Relaxed structures: YRh2NiB

In YRh2NiB, every Rh atom was replaced by Co or Pt. Each began in the structure of YRh2NiB, and the atoms and the lattice relaxed within its symmetry.

YRh2NiB (P4/mmm), relaxed in GAM (VASP):
{"group": "P4/mmm", "cell": {"a": 4.187, "c": 4.0}, "sites": [["B", "1d", 0.5, 0.5, 0.5], ["Ni", "1c", 0.5, 0.5, 0], ["Rh", "2e", 0, 0.5, 0.5], ["Y", "1a", 0, 0, 0]]}

YRh2NiB (P4/mmm), relaxed in BLYP (VASP):
{"group": "P4/mmm", "cell": {"a": 4.271, "c": 4.064}, "sites": [["B", "1d", 0.5, 0.5, 0.5], ["Ni", "1c", 0.5, 0.5, 0], ["Rh", "2e", 0, 0.5, 0.5], ["Y", "1a", 0, 0, 0]]}

YRh2NiB (P4/mmm), relaxed in HISS (our DFT code):
{"group": "P4/mmm", "cell": {"a": 4.143, "c": 3.968}, "sites": [["B", "1d", 0.5, 0.5, 0.5], ["Ni", "1c", 0.5, 0.5, 0], ["Rh", "2e", 0, 0.5, 0.5], ["Y", "1a", 0, 0, 0]]}

YRh2NiB (P4/mmm), relaxed in optB88-vdW (SIESTA):
{"group": "P4/mmm", "cell": {"a": 4.216, "c": 4.009}, "sites": [["B", "1d", 0.5, 0.5, 0.5], ["Ni", "1c", 0.5, 0.5, 0], ["Rh", "2e", 0, 0.5, 0.5], ["Y", "1a", 0, 0, 0]]}

YCo2NiB (P4/mmm), relaxed in PBEsol (our DFT code):
{"group": "P4/mmm", "cell": {"a": 3.918, "c": 3.91}, "sites": [["B", "1d", 0.5, 0.5, 0.5], ["Co", "2e", 0, 0.5, 0.5], ["Ni", "1c", 0.5, 0.5, 0], ["Y", "1a", 0, 0, 0]]}

YCo2NiB (P4/mmm), relaxed in BLYP (VASP):
{"group": "P4/mmm", "cell": {"a": 4.024, "c": 4.022}, "sites": [["B", "1d", 0.5, 0.5, 0.5], ["Co", "2e", 0, 0.5, 0.5], ["Ni", "1c", 0.5, 0.5, 0], ["Y", "1a", 0, 0, 0]]}

YCo2NiB (P4/mmm), relaxed in r2SCAN+rVV10 (our DFT code):
{"group": "P4/mmm", "cell": {"a": 3.925, "c": 3.921}, "sites": [["B", "1d", 0.5, 0.5, 0.5], ["Co", "2e", 0, 0.5, 0.5], ["Ni", "1c", 0.5, 0.5, 0], ["Y", "1a", 0, 0, 0]]}

YCo2NiB (P4/mmm), relaxed in HSE06 (our DFT code) (doubtful: a missing or small moment may come from starting with too little spin, or none):
{"group": "P4/mmm", "cell": {"a": 3.916, "c": 3.923}, "sites": [["B", "1d", 0.5, 0.5, 0.5], ["Co", "2e", 0, 0.5, 0.5], ["Ni", "1c", 0.5, 0.5, 0], ["Y", "1a", 0, 0, 0]]}

YCo2NiB (P4/mmm), relaxed in HISS (our DFT code) (doubtful: a missing or small moment may come from starting with too little spin, or none):
{"group": "P4/mmm", "cell": {"a": 3.896, "c": 3.906}, "sites": [["B", "1d", 0.5, 0.5, 0.5], ["Co", "2e", 0, 0.5, 0.5], ["Ni", "1c", 0.5, 0.5, 0], ["Y", "1a", 0, 0, 0]]}

YPt2NiB (P4/mmm), unstable to distortion according to a learned potential, relaxed in PBEsol (our DFT code):
{"group": "P4/mmm", "cell": {"a": 4.281, "c": 4.01}, "sites": [["B", "1d", 0.5, 0.5, 0.5], ["Ni", "1c", 0.5, 0.5, 0], ["Pt", "2e", 0, 0.5, 0.5], ["Y", "1a", 0, 0, 0]]}

YPt2NiB (P4/mmm), unstable to distortion according to a learned potential, relaxed in GAM (VASP):
{"group": "P4/mmm", "cell": {"a": 4.294, "c": 4.08}, "sites": [["B", "1d", 0.5, 0.5, 0.5], ["Ni", "1c", 0.5, 0.5, 0], ["Pt", "2e", 0, 0.5, 0.5], ["Y", "1a", 0, 0, 0]]}

YPt2NiB (P4/mmm), unstable to distortion according to a learned potential, relaxed in BLYP (VASP):
{"group": "P4/mmm", "cell": {"a": 4.425, "c": 4.099}, "sites": [["B", "1d", 0.5, 0.5, 0.5], ["Ni", "1c", 0.5, 0.5, 0], ["Pt", "2e", 0, 0.5, 0.5], ["Y", "1a", 0, 0, 0]]}

YPt2NiB (P4/mmm), unstable to distortion according to a learned potential, relaxed in r2SCAN+rVV10 (our DFT code):
{"group": "P4/mmm", "cell": {"a": 4.3, "c": 4.008}, "sites": [["B", "1d", 0.5, 0.5, 0.5], ["Ni", "1c", 0.5, 0.5, 0], ["Pt", "2e", 0, 0.5, 0.5], ["Y", "1a", 0, 0, 0]]}

YPt2NiB (P4/mmm), unstable to distortion according to a learned potential, relaxed in HSE06 (our DFT code):
{"group": "P4/mmm", "cell": {"a": 4.298, "c": 4.034}, "sites": [["B", "1d", 0.5, 0.5, 0.5], ["Ni", "1c", 0.5, 0.5, 0], ["Pt", "2e", 0, 0.5, 0.5], ["Y", "1a", 0, 0, 0]]}

YPt2NiB (P4/mmm), unstable to distortion according to a learned potential, relaxed in HISS (our DFT code):
{"group": "P4/mmm", "cell": {"a": 4.281, "c": 4.035}, "sites": [["B", "1d", 0.5, 0.5, 0.5], ["Ni", "1c", 0.5, 0.5, 0], ["Pt", "2e", 0, 0.5, 0.5], ["Y", "1a", 0, 0, 0]]}

YPt2NiB (P4/mmm), unstable to distortion according to a learned potential, relaxed in optB88-vdW (SIESTA):
{"group": "P4/mmm", "cell": {"a": 4.35, "c": 4.052}, "sites": [["B", "1d", 0.5, 0.5, 0.5], ["Ni", "1c", 0.5, 0.5, 0], ["Pt", "2e", 0, 0.5, 0.5], ["Y", "1a", 0, 0, 0]]}

YCo2NiB (P4/mmm), held on the lattice of YRh2NiB, spin-polarized, relaxed in r2SCAN (our DFT code):
{"group": "P4/mmm", "cell": {"a": 4.18, "c": 3.973}, "sites": [["B", "1d", 0.5, 0.5, 0.5], ["Co", "2e", 0, 0.5, 0.5], ["Ni", "1c", 0.5, 0.5, 0], ["Y", "1a", 0, 0, 0]]}

YCo2NiB (P4/mmm), held on the lattice of YRh2NiB, spin-polarized, relaxed in PBEsol (our DFT code):
{"group": "P4/mmm", "cell": {"a": 4.152, "c": 3.956}, "sites": [["B", "1d", 0.5, 0.5, 0.5], ["Co", "2e", 0, 0.5, 0.5], ["Ni", "1c", 0.5, 0.5, 0], ["Y", "1a", 0, 0, 0]]}

YCo2NiB (P4/mmm), held on the lattice of YRh2NiB, spin-polarized, relaxed in BLYP (VASP):
{"group": "P4/mmm", "cell": {"a": 4.271, "c": 4.064}, "sites": [["B", "1d", 0.5, 0.5, 0.5], ["Co", "2e", 0, 0.5, 0.5], ["Ni", "1c", 0.5, 0.5, 0], ["Y", "1a", 0, 0, 0]]}

YCo2NiB (P4/mmm), held on the lattice of YRh2NiB, spin-polarized, relaxed in r2SCAN+rVV10 (our DFT code):
{"group": "P4/mmm", "cell": {"a": 4.167, "c": 3.959}, "sites": [["B", "1d", 0.5, 0.5, 0.5], ["Co", "2e", 0, 0.5, 0.5], ["Ni", "1c", 0.5, 0.5, 0], ["Y", "1a", 0, 0, 0]]}

YCo2NiB (P4/mmm), held on the lattice of YRh2NiB, spin-polarized, relaxed in HSE06 (our DFT code) (doubtful):
{"group": "P4/mmm", "cell": {"a": 4.158, "c": 3.976}, "sites": [["B", "1d", 0.5, 0.5, 0.5], ["Co", "2e", 0, 0.5, 0.5], ["Ni", "1c", 0.5, 0.5, 0], ["Y", "1a", 0, 0, 0]]}

YCo2NiB (P4/mmm), held on the lattice of YRh2NiB, spin-polarized, relaxed in HISS (our DFT code) (doubtful):
{"group": "P4/mmm", "cell": {"a": 4.143, "c": 3.968}, "sites": [["B", "1d", 0.5, 0.5, 0.5], ["Co", "2e", 0, 0.5, 0.5], ["Ni", "1c", 0.5, 0.5, 0], ["Y", "1a", 0, 0, 0]]}
